Relaxed structures: Sr2HfNiO6

The Ni and Hf atoms of Sr2HfNiO6 were arranged in different patterns on the sites that they share. All patterns used one cell of 20 atoms with 4 of these sites, and the atoms and the lattice relaxed.

Sr2HfNiO6 (Fm-3m), relaxed in r2SCAN (VASP):
{"group": "Fm-3m", "cell": {"a": 7.817}, "sites": [["Hf", "4b", 0, 0, 0.5], ["Ni", "4a", 0, 0, 0], ["O", "24e", 0, 0, 0.2394], ["Sr", "8c", 0.25, 0.25, 0.25]]}

Sr2HfNiO6 (Fm-3m), relaxed in PBEsol (VASP):
{"group": "Fm-3m", "cell": {"a": 7.786}, "sites": [["Hf", "4b", 0, 0, 0.5], ["Ni", "4a", 0, 0, 0], ["O", "24e", 0, 0, 0.2392], ["Sr", "8c", 0.25, 0.25, 0.25]]}

Sr2HfNiO6 (P4/mmm), P4/mmm order with 67% unlike pairs, relaxed in r2SCAN (VASP):
{"group": "P4/mmm", "cell": {"a": 5.491, "c": 4.051}, "sites": [["Hf", "1a", 0, 0, 0], ["Ni", "1c", 0.5, 0.5, 0], ["O", "1b", 0, 0, 0.5], ["O", "1d", 0.5, 0.5, 0.5], ["O", "4j", 0.2616, 0.2616, 0], ["Sr", "2e", 0, 0.5, 0.5]]}

Sr2HfNiO6 (P4/mmm), P4/mmm order with 67% unlike pairs, relaxed in PBEsol (VASP):
{"group": "P4/mmm", "cell": {"a": 5.464, "c": 4.045}, "sites": [["Hf", "1a", 0, 0, 0], ["Ni", "1c", 0.5, 0.5, 0], ["O", "1b", 0, 0, 0.5], ["O", "1d", 0.5, 0.5, 0.5], ["O", "4j", 0.2619, 0.2619, 0], ["Sr", "2e", 0, 0.5, 0.5]]}

Sr2HfNiO6 (P4/mmm), P4/mmm order with 33% unlike pairs, spin-polarized, relaxed in r2SCAN (VASP):
{"group": "P4/mmm", "cell": {"a": 4.017, "c": 7.764}, "sites": [["Hf", "1d", 0.5, 0.5, 0.5], ["Ni", "1c", 0.5, 0.5, 0], ["O", "2e", 0, 0.5, 0.5], ["O", "2f", 0, 0.5, 0], ["O", "2h", 0.5, 0.5, 0.2354], ["Sr", "2g", 0, 0, 0.2282]]}

Sr2HfNiO6 (P4/mmm), P4/mmm order with 33% unlike pairs, spin-polarized, relaxed in PBEsol (VASP) (doubtful):
{"group": "P4/mmm", "cell": {"a": 4.012, "c": 7.689}, "sites": [["Hf", "1d", 0.5, 0.5, 0.5], ["Ni", "1c", 0.5, 0.5, 0], ["O", "2e", 0, 0.5, 0.5], ["O", "2f", 0, 0.5, 0], ["O", "2h", 0.5, 0.5, 0.2342], ["Sr", "2g", 0, 0, 0.2266]]}
